Crystal record: Mo5RuAgAl (Pmm2)

This crystal was derived from Mo5RuPtAl (Pmm2; itself made from Mo3Al by substitution) by replacing Pt by Ag.

PBEsol: plane-wave DFT, gave the structure
HSE06: hybrid DFT, relaxed for itself

Computing times, on virtual CPUs of a shared AMD EPYC server
Method | k-points | One run
PBEsol | 7×7×7 | 49 s on 1 CPU
r2SCAN | 7×7×7 | 80 s on 1 CPU
HSE06 | 6×6×6 | 89 s on 4 CPUs
HISS | 6×6×6 | 88 s on 4 CPUs
One run is the wall time to compute the 8-atom cell from scratch, at fixed geometry with those k-points, plus any analysis of its bands, orbitals and charges, which differs between methods.

The resistivity is only the part that phonons cause in a perfect, ordered crystal, by the Boltzmann equation with harmonic phonons and no thermal expansion. In tests, half of 74 compounds measured 1.1 to 2 times r2SCAN's value, or 1.2 to 2.1 times PBEsol's, in part from their defects. A quarter measured more, carbides often several times as much, and a few about a third less than was computed. With a mean free path under about 3 nm a real metal's resistivity begins to saturate. That is left out, and may be why PBEsol puts titanium's and vanadium's about 25% high. The mean over directions is the inverse of the mean conductivity, and is near a polycrystal's value. HSE06 tends to make a metal's bands too wide and its moments too large, so a GGA is often nearer to measurement.

The crystal is orthorhombic, Pmm2 (No. 25), with a = 4.904 Å, b = 4.937 Å, c = 4.954 Å. Its sites are Al 1a (0, 0, 0.010); Mo 2f (0.244, 1/2, 0.997), 2g (0, 0.244, 0.508), 1c (1/2, 0, 0.751); Ru 1c (1/2, 0, 0.238); Ag 1d (1/2, 1/2, 0.493).

Property | PBEsol | HSE06
Formation energy (eV/atom) | 0.064 | 0.117
Volume per atom (Å³) | 14.99 | 15.10
Resistivity from phonons at 300 K (mean over directions), in μΩ cm | 54.6 | n/a
Bulk modulus (GPa) | 245 | n/a

It has no band gap in PBEsol, and the states at the Fermi level are mainly Mo d. It has none in HSE06 or HISS either.

At 0 K, PBEsol finds no imaginary vibration in a supercell of 216 atoms, though r2SCAN in a DFT program finds an imaginary vibration in a supercell of 144 atoms, which may only come from too few k-points. In PBEsol it is unstable against its elements.